Computed properties of AgInPb2 (P-6m2)

This crystal was built from AuInSn2 (P-6m2; itself made from AuSn by substitution) by replacing Au by Ag, then replacing Sn by Pb.

Structure relaxed by r2SCAN in the program VASP. Relaxed separately: PBEsol (GPAW) and the machine-learned potential MACE-MPA-0.

Computing times, on virtual CPUs of a shared Intel Xeon server
Method | k-points | One run
r2SCAN (VASP) | 10×10×3 | not given
PBEsol (GPAW) | 10×10×3 | 3 min on 2 CPUs
SCAN (VASP) | 10×10×3 | not given
MACE-MPA-0 | n/a | under 1 s on 1 CPU
One run is the wall time to compute the 8-atom cell from scratch, at fixed geometry with those k-points, plus any analysis of its bands, orbitals and charges, which differs between methods.

A machine-learned potential finds that this structure, once disturbed, distorts and gains at least 63 meV per atom. The density of states is a broadened average over interpolated bands, and can be 20% or more from the value at the Fermi level itself.

The crystal is hexagonal (P-6m2). Its primitive cell in POSCAR format:
AgInPb2
1.0
2.382 0 4.1257
2.382 0 -4.1257
0 11.4745 0
In Pb Ag
2 4 2
Direct
0 0 0.8662
0 0 0.1338
0.6667 0.3333 0
0.3333 0.6667 0.7241
0.6667 0.3333 0.5
0.3333 0.6667 0.2759
0 0 0.6194
0 0 0.3806

Property | r2SCAN | PBEsol | MACE-MPA-0
Formation energy (eV/atom) | 0.077 | 0.106 | 0.093
Volume per atom (Å³) | 28.19 | 27.16 | 29.47
Bulk modulus (GPa) | n/a | n/a | 35
Density of states at E_F (states/eV per atom) | 0.42 | 0.43 | n/a
Highest phonon at Γ (cm⁻¹) | n/a | n/a | 135

It has no band gap in r2SCAN. Local-orbital LDA in the program CP2K disagrees on the bulk modulus, giving 57 GPa.

At 0 K, local-orbital LDA in the program CP2K finds no imaginary vibration at the zone centre, though MACE-MPA-0 finds a vibration that is very soft or unstable. In r2SCAN it is unstable against its elements.